Hexagonal La3RhZn3SnGe from first principles

This crystal was derived from La3RhIn3Sn2 (P-62m) by replacing In by Zn, then replacing 50% of the Sn by Ge in an ordered pattern.

Method
VASP relaxed the cell in r2SCAN, with PBE PAW potentials (Zn, Ge_d, Rh_pv, Sn_d, La), a 500 eV cutoff, Gaussian smearing of 0.1 eV. A copy was also relaxed with PBEsol (VASP).

Computing times, on virtual CPUs of a shared AMD EPYC server
Method | k-points | One run
r2SCAN (VASP) | 5×5×7 | not given
PBEsol (VASP) | 5×5×7 | not given
MS-PBEl (VASP) | 5×5×7 | not given
PBEsol+DMFT (w2dynamics) | 8×6×6 | 8.1 min on 8 CPUs
One run is the wall time to compute the 9-atom cell from scratch, at fixed geometry with those k-points, plus any analysis of its bands, orbitals and charges, which differs between methods. DMFT's k-points and times are for primitive cells, which can have fewer atoms, and one run covers its bands and all the iterations of its loop.

The density of states is a broadened average over interpolated bands, and can be 20% or more from the value at the Fermi level itself. The k-mesh alone can make changes of about 3% in the density of states, so its trend here is hardly resolved.

Structure
data_La3RhZn3SnGe
_symmetry_space_group_name_H-M 'P-6'
_symmetry_Int_Tables_number 174
_cell_length_a 7.163
_cell_length_b 7.163
_cell_length_c 4.662
_cell_angle_alpha 90
_cell_angle_beta 90
_cell_angle_gamma 120
loop_
_atom_site_label
_atom_site_fract_x
_atom_site_fract_y
_atom_site_fract_z
Rh1 0 0 0
Zn1 0.2158 0.2168 0.5
Ge1 0.3333 0.6667 0.5
Sn1 0.6667 0.3333 0.5
La1 0.0112 0.3953 0

Properties
Property | Method and value
Formation energy (eV/atom) | r2SCAN gives −0.709, PBEsol gives −0.641
Volume per atom (Å³) | r2SCAN gives 23.01, PBEsol gives 22.07
Density of states within 0.4 eV of E_F (states/eV per atom) | r2SCAN gives 0.40, PBEsol gives 0.43

It has no band gap in r2SCAN. PBEsol in the program GPAW has no result, as it didn't converge within the allowed steps. LDA in the program GPAW has no result, as it didn't converge within the allowed steps. Dynamical mean-field theory (PBEsol+DMFT in w2dynamics; U = 4.5 eV and J = 0.67 eV on Rh d; no 4f states) describes the paramagnet at 600 K. Such results depend on U and J. The paramagnet is a Fermi liquid. It has a mass enhancement of 1.0 and no large unscreened d moment.

Stability
At 0 K, the machine-learned potential PET-MAD-S 1.6 finds no imaginary vibration in a supercell of 72 atoms. Its r2SCAN energy of mixing from La3RhZn3Sn2 and La3RhZn3Ge2 in the P-62m structure is +8 meV/atom.